Relaxed structures: Zr2TiZn3

The outermost plane of Zn on both faces of a (101) film of Zr2TiZn3 was replaced by Mg, Cu or Cd. The film has 24 atoms in its cell. They relaxed, at the in-plane lattice that an earlier step gave it.

A (101) film of Zr2TiZn3, about 12 Å thick ({310} on the underlying cubic axes), relaxed in PBEsol:
24
Lattice="10.29 0 0 0 3.2152 0 0 0 24.3096" pbc="T T F"
Zn 0.722 1.608 6.355
Zr 6.63 0 6.851
Zn 4.217 1.608 7.178
Ti 9.407 0 7.812
Zr 2.082 0 8.235
Zn 7.475 1.608 8.937
Zr 5.162 0 9.483
Zn 0.152 1.608 9.683
Zn 2.97 1.608 10.425
Ti 8.482 0 10.778
Zn 6.434 1.608 11.469
Zr 1.088 0 11.809
Zr 4.215 0 12.5
Zn 9.159 1.608 12.84
Ti 7.112 0 13.531
Zn 2.333 1.608 13.884
Zn 5.151 1.608 14.627
Zr 0.142 0 14.827
Zn 8.119 1.608 15.373
Zr 3.222 0 16.075
Ti 6.186 0 16.498
Zn 1.087 1.608 17.132
Zr 8.964 0 17.458
Zn 4.582 1.608 17.954

A (101) film of Zr2TiZn3, about 12 Å thick ({310} on the underlying cubic axes), relaxed in r2SCAN:
24
Lattice="10.29 0 0 0 3.2152 0 0 0 24.3096" pbc="T T F"
Zn 0.702 1.608 6.25
Zr 6.658 0 6.718
Zn 4.285 1.608 7.062
Ti 9.441 0 7.756
Zr 2.133 0 8.132
Zn 7.491 1.608 8.86
Zr 5.177 0 9.433
Zn 0.196 1.608 9.637
Zn 2.976 1.608 10.381
Ti 8.491 0 10.745
Zn 6.443 1.608 11.462
Zr 1.094 0 11.802
Zr 4.21 0 12.508
Zn 9.151 1.608 12.847
Ti 7.102 0 13.565
Zn 2.328 1.608 13.928
Zn 5.108 1.608 14.673
Zr 0.127 0 14.877
Zn 8.102 1.608 15.449
Zr 3.17 0 16.178
Ti 6.152 0 16.554
Zn 1.018 1.608 17.248
Zr 8.935 0 17.592
Zn 4.601 1.608 18.059

A (101) film of Zr2TiZn3, about 12 Å thick ({310} on the underlying cubic axes), with Mg for the outermost Zn, spin-polarized, relaxed in PBEsol:
24
Lattice="10.29 0 0 0 3.2152 0 0 0 24.6017" pbc="T T F"
Mg 0.785 1.608 6.16
Zr 6.621 0 6.98
Zn 4.177 1.608 7.329
Ti 9.377 0 7.968
Zr 2.072 0 8.422
Zn 7.468 1.608 9.079
Zr 5.168 0 9.622
Zn 0.134 1.608 9.823
Zn 2.983 1.608 10.588
Ti 8.471 0 10.928
Zn 6.427 1.608 11.618
Zr 1.083 0 11.951
Zr 4.221 0 12.651
Zn 9.166 1.608 12.984
Ti 7.122 0 13.674
Zn 2.321 1.608 14.013
Zn 5.17 1.608 14.779
Zr 0.136 0 14.98
Zn 8.125 1.608 15.523
Zr 3.232 0 16.18
Ti 6.217 0 16.634
Zn 1.126 1.608 17.272
Zr 8.973 0 17.622
Mg 4.518 1.608 18.442

A (101) film of Zr2TiZn3, about 12 Å thick ({310} on the underlying cubic axes), with Mg for the outermost Zn, spin-polarized, relaxed in r2SCAN (doubtful):
24
Lattice="10.29 0 0 0 3.2152 0 0 0 24.6017" pbc="T T F"
Mg 0.963 1.608 6.073
Zr 6.552 0 6.836
Zn 4.105 1.608 7.27
Ti 9.372 0 7.804
Zr 2.075 0 8.397
Zn 7.521 1.608 8.995
Zr 5.22 0 9.512
Zn 0.083 1.608 9.751
Zn 3.048 1.608 10.568
Ti 8.46 0 10.916
Zn 6.387 1.608 11.589
Zr 1.093 0 11.906
Zr 4.21 0 12.696
Zn 9.206 1.608 13.012
Ti 7.134 0 13.686
Zn 2.256 1.608 14.034
Zn 5.221 1.608 14.851
Zr 0.084 0 15.09
Zn 8.072 1.608 15.606
Zr 3.228 0 16.205
Ti 6.222 0 16.797
Zn 1.198 1.608 17.332
Zr 9.042 0 17.766
Mg 4.34 1.608 18.529

A (101) film of Zr2TiZn3, about 12 Å thick ({310} on the underlying cubic axes), with Cu for the outermost Zn, spin-polarized, relaxed in PBEsol:
24
Lattice="10.29 0 0 0 3.2152 0 0 0 24.6017" pbc="T T F"
Cu 0.918 1.608 6.721
Zr 6.514 0 6.96
Zn 4.137 1.608 7.432
Ti 9.383 0 7.818
Zr 2.039 0 8.527
Zn 7.512 1.608 9.01
Zr 5.205 0 9.649
Zn 0.004 1.608 9.784
Zn 3.045 1.608 10.655
Ti 8.421 0 10.907
Zn 6.423 1.608 11.659
Zr 1.057 0 11.903
Zr 4.246 0 12.699
Zn 9.171 1.608 12.943
Ti 7.172 0 13.695
Zn 2.259 1.608 13.946
Zn 5.3 1.608 14.818
Zr 0.098 0 14.952
Zn 8.082 1.608 15.591
Zr 3.265 0 16.075
Ti 6.21 0 16.784
Zn 1.166 1.608 17.17
Zr 9.079 0 17.641
Cu 4.385 1.608 17.88

A (101) film of Zr2TiZn3, about 12 Å thick ({310} on the underlying cubic axes), with Cu for the outermost Zn, spin-polarized, relaxed in r2SCAN (doubtful):
24
Lattice="10.29 0 0 0 3.2152 0 0 0 24.6017" pbc="T T F"
Cu 1.143 1.608 6.621
Zr 6.482 0 6.845
Zn 4.058 1.608 7.359
Ti 9.42 0 7.627
Zr 2.033 0 8.537
Zn 7.578 1.608 8.91
Zr 5.254 0 9.549
Zn 10.225 1.608 9.72
Zn 3.127 1.608 10.65
Ti 8.391 0 10.884
Zn 6.382 1.608 11.658
Zr 1.065 0 11.851
Zr 4.239 0 12.75
Zn 9.212 1.608 12.944
Ti 7.202 0 13.718
Zn 2.177 1.608 13.951
Zn 5.368 1.608 14.882
Zr 0.05 0 15.052
Zn 8.015 1.608 15.692
Zr 3.271 0 16.065
Ti 6.174 0 16.975
Zn 1.246 1.608 17.243
Zr 9.111 0 17.756
Cu 4.16 1.608 17.98

A (101) film of Zr2TiZn3, about 12 Å thick ({310} on the underlying cubic axes), with Cd for the outermost Zn, spin-polarized, relaxed in PBEsol:
24
Lattice="10.29 0 0 0 3.2152 0 0 0 24.6017" pbc="T T F"
Cd 0.736 1.608 6.227
Zr 6.618 0 6.982
Zn 4.207 1.608 7.355
Ti 9.363 0 7.948
Zr 2.074 0 8.411
Zn 7.473 1.608 9.078
Zr 5.171 0 9.633
Zn 0.131 1.608 9.818
Zn 2.98 1.608 10.581
Ti 8.472 0 10.926
Zn 6.431 1.608 11.622
Zr 1.085 0 11.95
Zr 4.219 0 12.652
Zn 9.163 1.608 12.98
Ti 7.121 0 13.675
Zn 2.324 1.608 14.021
Zn 5.173 1.608 14.784
Zr 0.133 0 14.969
Zn 8.12 1.608 15.524
Zr 3.229 0 16.191
Ti 6.23 0 16.654
Zn 1.097 1.608 17.247
Zr 8.976 0 17.619
Cd 4.568 1.608 18.375

A (101) film of Zr2TiZn3, about 12 Å thick ({310} on the underlying cubic axes), with Cd for the outermost Zn, spin-polarized, relaxed in r2SCAN (doubtful):
24
Lattice="10.29 0 0 0 3.2152 0 0 0 24.6017" pbc="T T F"
Cd 0.96 1.608 6.127
Zr 6.549 0 6.852
Zn 4.133 1.608 7.319
Ti 9.365 0 7.752
Zr 2.075 0 8.408
Zn 7.538 1.608 8.987
Zr 5.228 0 9.541
Zn 0.055 1.608 9.737
Zn 3.05 1.608 10.579
Ti 8.448 0 10.91
Zn 6.404 1.608 11.616
Zr 1.081 0 11.899
Zr 4.223 0 12.703
Zn 9.189 1.608 12.986
Ti 7.146 0 13.691
Zn 2.254 1.608 14.022
Zn 5.249 1.608 14.864
Zr 0.075 0 15.06
Zn 8.055 1.608 15.614
Zr 3.228 0 16.193
Ti 6.229 0 16.85
Zn 1.17 1.608 17.283
Zr 9.045 0 17.749
Cd 4.343 1.608 18.475
